Relaxed structures: Bi4SSe5

In a sheet of Bi4SSe5, one Bi atom in 8 (site 2 of 4) was replaced by Ga, Sn or Pb. All runs used one cell of 20 atoms, in which the atoms and the in-plane lattice relaxed.

A sheet of Bi4SSe5, relaxed in PBEsol (VASP):
20
Lattice="4.0901 7.0835 0 -8.1803 0 0 0 0 20.0293" pbc="T T F"
Se -6.135 1.186 6.493
Se -2.045 1.186 6.493
S -4.09 4.718 6.68
S 0 4.718 6.68
Bi -4.09 2.38 8.061
Bi 0 2.38 8.061
Bi -2.045 5.885 8.076
Bi 2.045 5.885 8.076
Se -2.045 3.543 10.012
Se 2.045 3.543 10.012
Se -4.09 7.082 9.995
Se 0 7.082 9.995
Bi -6.135 1.178 11.937
Bi -2.045 1.178 11.937
Bi -4.09 4.724 11.935
Bi 0 4.724 11.935
Se -4.09 2.358 13.516
Se 0 2.358 13.516
Se -2.045 5.905 13.518
Se 2.045 5.905 13.518

Ga substituting for Bi (site 2 of 4) in a sheet of Bi4SSe5, 1 in 8, relaxed in PBEsol (VASP):
20
Lattice="4.0756 7.0493 0 -8.1512 0 0 0 0 20.0293" pbc="T T F"
Se -2.038 1.081 6.571
Se -6.113 1.181 6.567
S -4.191 4.75 6.758
S 0.116 4.75 6.758
Ga 2.038 5.821 7.107
Bi -4.137 2.337 8.209
Bi 0.062 2.337 8.209
Bi -2.038 5.943 8.229
Se 2.038 3.552 10.005
Se 0.012 7.037 9.981
Se 4.064 7.037 9.981
Se -2.038 3.526 10.059
Bi -6.113 1.174 11.8
Bi -2.038 1.191 12.014
Bi -4.061 4.693 12.008
Bi -0.014 4.693 12.008
Se -4.078 2.342 13.533
Se 0.002 2.342 13.533
Se -2.038 5.88 13.536
Se 2.038 5.874 13.579

Sn substituting for Bi (site 2 of 4) in a sheet of Bi4SSe5, 1 in 8, spin-polarized, relaxed in PBEsol (VASP):
20
Lattice="4.0777 7.0601 0 -8.1554 0 0 0 0 20.0293" pbc="T T F"
Se -6.117 1.181 6.481
Se -2.039 1.096 6.552
S -4.157 4.743 6.736
S 0.079 4.743 6.736
Bi -4.086 2.367 8.064
Bi 0.008 2.367 8.064
Bi -2.039 5.877 8.079
Sn 2.039 5.852 8.09
Se -2.039 3.531 10.01
Se 2.039 3.566 9.979
Se 0.019 7.047 9.964
Se 4.059 7.047 9.964
Bi -6.117 1.172 11.898
Bi -2.039 1.176 11.932
Bi -4.078 4.71 11.931
Bi 0 4.71 11.931
Se -4.074 2.352 13.501
Se -0.004 2.352 13.501
Se -2.039 5.887 13.506
Se 2.039 5.887 13.526

Pb substituting for Bi (site 2 of 4) in a sheet of Bi4SSe5, 1 in 8, spin-polarized, relaxed in PBEsol (VASP):
20
Lattice="4.0993 7.0823 0 -8.1986 0 0 0 0 20.0293" pbc="T T F"
Se -6.149 1.192 6.496
Se -2.05 1.231 6.501
S -4.063 4.697 6.685
S -0.036 4.697 6.685
Bi -4.1 2.386 8.068
Bi 0.001 2.386 8.068
Bi -2.05 5.878 8.074
Pb 2.05 5.889 8.06
Se -8.191 0.001 10.005
Se -4.107 0.001 10.005
Se -2.05 3.543 10.023
Se 2.05 3.541 10.014
Bi -6.149 1.175 11.94
Bi -2.05 1.169 11.924
Bi -4.101 4.724 11.93
Bi 0.002 4.724 11.93
Se -4.085 2.36 13.503
Se -0.014 2.36 13.503
Se -2.05 5.888 13.51
Se 2.05 5.9 13.521
